Relaxed structures: SrCrO3

One point defect at a time was put into SrCrO3: O vacancy; Cr vacancy; Sr vacancy. The perfect cell has 40 atoms. Its lattice was held, and the atoms relaxed.

SrCrO3 (Pm-3m), spin-polarized, relaxed in PBE:
{"group": "Pm-3m", "cell": {"a": 3.834}, "sites": [["Cr", "1a", 0, 0, 0], ["O", "3d", 0, 0, 0.5], ["Sr", "1b", 0.5, 0.5, 0.5]]}

A neutral O vacancy in SrCrO3 (Pm-3m), 40-atom cell, spin-polarized, relaxed in PBE:
39
Lattice="0 -7.6679 0 7.6679 0 0 0 0 7.6679" pbc="T T T"
O 3.845 -3.835 1.903
O 7.662 -3.835 1.903
O 0.117 -0.001 1.856
O 3.722 -0.001 1.856
Sr 1.92 -5.688 1.974
Sr 5.753 -5.706 1.955
Sr 1.92 -1.983 1.973
Sr 5.753 -1.965 1.956
O 3.844 -5.759 3.826
O 7.663 -5.758 3.826
O 1.92 -3.835 3.826
Cr 3.844 -3.835 3.826
O 5.753 -3.836 3.826
Cr 7.663 -3.835 3.826
O 3.845 -1.912 3.827
O 7.661 -1.912 3.826
Cr 0.025 -0.001 3.826
O 1.919 -0.002 3.827
Cr 3.813 -0.001 3.826
O 5.753 -0.001 3.825
Sr 1.919 -5.688 5.679
Sr 5.753 -5.706 5.697
O 3.845 -3.835 5.75
O 7.662 -3.835 5.75
Sr 1.919 -1.983 5.679
Sr 5.753 -1.964 5.697
O 0.114 -0.002 5.797
O 3.724 -0.001 5.797
O 0.117 -5.806 7.66
O 3.722 -5.806 7.66
Cr 0.025 -3.835 7.66
O 1.92 -3.834 7.66
Cr 3.813 -3.835 7.66
O 5.753 -3.836 7.66
O 0.115 -1.865 7.66
O 3.724 -1.865 7.66
Cr 3.979 -0.001 7.66
O 5.753 0.001 7.662
Cr 7.528 -0.001 7.66

A neutral Cr vacancy in SrCrO3 (Pm-3m), 40-atom cell, spin-polarized, relaxed in PBE:
39
Lattice="0 -7.6679 0 7.6679 0 0 0 0 7.6679" pbc="T T T"
O 3.799 -5.676 0.024
Cr 3.901 -3.902 0.036
O 1.913 -3.81 0.033
Cr 0.12 -3.796 0.134
O 5.67 -3.752 0.053
O 3.761 -1.919 0.061
Cr 3.79 -0.126 0.134
Sr 1.921 -5.801 1.929
Sr 5.772 -5.781 1.918
O 0.045 -3.764 1.927
Sr 5.796 -1.92 1.935
O 3.806 -0.024 1.927
O 3.821 -3.856 1.951
Sr 1.953 -1.958 1.966
O 7.548 -7.591 2.106
O 0.039 -5.676 3.759
O 5.767 -3.848 3.831
O 0.02 -1.919 3.82
O 3.848 -1.943 3.833
Cr 0.12 -0.126 3.804
O 1.914 -0.05 3.774
O 5.671 -0.019 3.814
O 3.818 -5.772 3.859
Cr 0.022 -3.906 3.91
O 1.937 -3.828 3.863
Cr 3.844 -3.849 3.857
Cr 3.896 -0.028 3.914
O 7.58 -7.538 5.481
O 0.013 -3.806 5.684
O 3.746 -0.047 5.684
Sr 1.904 -5.778 5.788
Sr 5.759 -5.765 5.774
O 3.843 -3.821 5.781
Sr 1.915 -1.927 5.809
Sr 5.775 -1.909 5.786
O 5.468 -7.584 7.548
O 2.092 -7.553 7.599
O 7.534 -5.473 7.594
O 7.584 -2.097 7.561

A neutral Sr vacancy in SrCrO3 (Pm-3m), 40-atom cell, spin-polarized, relaxed in PBE:
{"group": "P-4", "cell": {"a": 7.668, "c": 7.668}, "sites": [["Cr", "4h", 0.2441, 0.2445, 0.7423], ["Cr", "4h", 0.2443, 0.2447, 0.2534], ["O", "4h", 0.0003, 0.7488, 0.7511], ["O", "4h", 0.0006, 0.7492, 0.2493], ["O", "4h", 0.248, 0.4995, 0.2514], ["O", "4h", 0.248, 0.2483, 0.0006], ["O", "4h", 0.2485, 0.4994, 0.7481], ["O", "4h", 0.251, 0.2512, 0.5003], ["Sr", "1a", 0, 0, 0], ["Sr", "1c", 0.5, 0.5, 0], ["Sr", "1d", 0.5, 0.5, 0.5], ["Sr", "2g", 0, 0.5, 0], ["Sr", "2g", 0, 0.5, 0.5]]}
